Relaxed structures: Au6Cu

Films of Au6Cu with (11-20) faces were cut to different thicknesses. Each has the bulk's composition, and bare surfaces. Indices refer to the conventional cell of the ordered crystal (R-3m). On the cubic axes of the simpler crystal in which Cu and Au aren't told apart, (11-20) is of the type {110}. The in-plane lattice was held at the bulk's, and all atoms relaxed.

The (11-20) surface of Au6Cu (R-3m), 4.4 Å film, relaxed in PBE:
21
Lattice="16.5824 -0.0002 0 -0.509 5.0063 0 0 0 15.9053" pbc="T T F"
Au 11.897 0.378 6.532
Au 2.061 1.048 6.541
Au 9.325 1.802 6.531
Au 6.749 3.204 6.531
Au 14.013 3.958 6.541
Au 4.176 4.628 6.532
Cu -0.254 2.503 6.736
Cu 0 0 7.953
Au 7.009 0.702 7.953
Au 14.229 1.441 7.953
Au 4.432 2.12 7.953
Au 11.642 2.886 7.953
Au 1.845 3.565 7.953
Au 9.064 4.304 7.953
Cu -0.254 2.503 9.17
Au 11.897 0.378 9.373
Au 2.061 1.048 9.364
Au 9.325 1.802 9.374
Au 6.749 3.204 9.374
Au 14.013 3.958 9.364
Au 4.176 4.628 9.373

The (11-20) surface of Au6Cu (R-3m), 5.8 Å film, relaxed in PBE:
28
Lattice="16.5824 -0.0002 0 -0.509 5.0063 0 0 0 17.3579" pbc="T T F"
Au 11.902 0.35 6.613
Au 2.04 1.09 6.647
Au 9.326 1.784 6.606
Au 6.748 3.222 6.606
Au 14.034 3.916 6.647
Au 4.172 4.656 6.613
Cu -0.254 2.503 6.862
Au 7.006 0.72 7.81
Au 14.232 1.398 7.811
Au 4.429 2.15 7.806
Au 11.644 2.856 7.806
Au 1.842 3.608 7.811
Au 9.068 4.286 7.81
Cu 0 0 7.947
Cu -0.254 2.503 9.41
Au 2.096 1.105 9.547
Au 9.322 1.783 9.547
Au 6.751 3.223 9.547
Au 13.977 3.901 9.547
Au 11.899 0.353 9.552
Au 4.175 4.653 9.552
Cu 0 0 10.496
Au 14.288 1.413 10.711
Au 4.426 2.153 10.745
Au 11.647 2.853 10.745
Au 1.785 3.593 10.711
Au 7.002 0.719 10.752
Au 9.071 4.287 10.752

The (11-20) surface of Au6Cu (R-3m), 7.3 Å film, relaxed in PBE:
35
Lattice="16.5824 -0.0002 0 -0.509 5.0063 0 0 0 18.8106" pbc="T T F"
Au 9.329 1.797 6.543
Au 6.745 3.209 6.543
Au 11.912 0.357 6.553
Au 2.046 1.086 6.588
Au 14.028 3.92 6.588
Au 4.161 4.649 6.553
Cu -0.254 2.503 6.863
Au 7.005 0.713 7.847
Au 9.069 4.293 7.847
Au 14.239 1.404 7.89
Au 4.425 2.151 7.882
Au 11.648 2.855 7.882
Au 1.834 3.602 7.89
Cu 0 0 7.962
Au 11.883 0.333 9.405
Au 2.033 1.087 9.405
Au 9.304 1.78 9.405
Cu -0.254 2.503 9.405
Au 6.769 3.226 9.405
Au 14.041 3.92 9.405
Au 4.19 4.673 9.405
Cu 0 0 10.849
Au 14.239 1.404 10.921
Au 4.425 2.151 10.928
Au 11.648 2.855 10.928
Au 1.834 3.602 10.921
Au 7.005 0.713 10.963
Au 9.069 4.293 10.963
Cu -0.254 2.503 11.948
Au 2.046 1.086 12.223
Au 14.028 3.92 12.223
Au 11.912 0.357 12.257
Au 9.329 1.797 12.268
Au 6.745 3.209 12.268
Au 4.161 4.649 12.257
